Crystal record: VTiNbO6 (Cm)

The starting structure is that of TiO2 (C2/m), with 1/3 of the Ti replaced by Nb and 1/3 of the Ti replaced by V in one ordered arrangement.

Method
VASP relaxed the cell in PBE, with PBE PAW potentials (O, Ti_sv, V_sv, Nb_sv), a 520 eV cutoff, Gaussian smearing of 0.02 eV. That geometry also served for r2SCAN (VASP). A copy was also relaxed with the machine-learned potential MACE-MPA-0.

Computing times, on virtual CPUs of a shared server
Method | k-points | One run
PBE (VASP) | 8×5×8 | 3.4 min on 4 CPUs
r2SCAN (VASP) | 8×5×8 | 5.5 min on 6 CPUs
HSE06 (VASP) | 5×3×5 | 43 min on 16 CPUs
MACE-MPA-0 | n/a | under 1 s on 1 CPU
One run is the wall time to compute the 9-atom cell from scratch, at fixed geometry with those k-points, plus any analysis of its bands, orbitals and charges, which differs between methods.

The spins were started parallel, and another order may lie lower.

Structure
data_VTiNbO6
_symmetry_space_group_name_H-M 'Cm'
_symmetry_Int_Tables_number 8
_cell_length_a 14.519
_cell_length_b 3.021
_cell_length_c 4.814
_cell_angle_alpha 90
_cell_angle_beta 91.74
_cell_angle_gamma 90
loop_
_atom_site_label
_atom_site_fract_x
_atom_site_fract_y
_atom_site_fract_z
O1 0.439 0 0.6824
O2 0.7753 0 0.8086
O3 0.1004 0 0.8066
O4 0.9032 0 0.1939
O5 0.2249 0 0.2118
O6 0.5642 0 0.309
Ti1 0.9897 0 0.4886
V1 0.3453 0 0.9739
Nb1 0.6579 0 0.0251

Ti has 6 O at 1.87 to 2.19 Å; Nb has 6 O at 1.96 to 2.03 Å; V has 6 O at 1.97 to 2.12 Å.

Properties
Band gap (eV): PBE gives 0.00, r2SCAN gives 0.52
Formation energy (eV/atom): PBE gives −2.649
Spin moment per atom (μB): PBE gives 0.22, r2SCAN gives 0.22
Volume per atom (Å³): PBE gives 11.73, MACE-MPA-0 gives 12.18
Harmonic-mean electron mass (m_e): r2SCAN gives 2.152

It has no band gap in PBE.

Stability
At 0 K, MACE-MPA-0 finds it unstable, with imaginary vibration at the zone centre (down to 75i cm⁻¹).